Relaxed structures: AlTaO4

Biaxial strain was applied to AlTaO4 in the (001) plane. Positive strain is tensile. Indices refer to the conventional cell of the ordered crystal (Cmc21). The atoms and the rest of the lattice relaxed, so that the only stress is the imposed one.

AlTaO4 (Cmc21), +2.25% biaxial strain in the (001) plane, relaxed in PBEsol (VASP):
{"group": "Cmc2_1", "cell": {"a": 3.706, "b": 16.306, "c": 4.806}, "sites": [["Al", "4a", 0, 0.2406, 0.0034], ["O", "4a", 0, 0.1271, 0.8853], ["O", "4a", 0, 0.265, 0.3864], ["O", "4a", 0, 0.3499, 0.9326], ["O", "4a", 0, 0.4922, 0.5874], ["Ta", "4a", 0, 0.4097, 0.2715]]}

AlTaO4 (Cmc21), +2.25% biaxial strain in the (001) plane, other dimensions held, relaxed in PBEsol (VASP):
{"group": "Cmc2_1", "cell": {"a": 3.706, "b": 16.306, "c": 4.927}, "sites": [["Al", "4a", 0, 0.2406, 0.0047], ["O", "4a", 0, 0.1266, 0.8835], ["O", "4a", 0, 0.265, 0.3823], ["O", "4a", 0, 0.35, 0.9407], ["O", "4a", 0, 0.4917, 0.5866], ["Ta", "4a", 0, 0.4105, 0.2687]]}
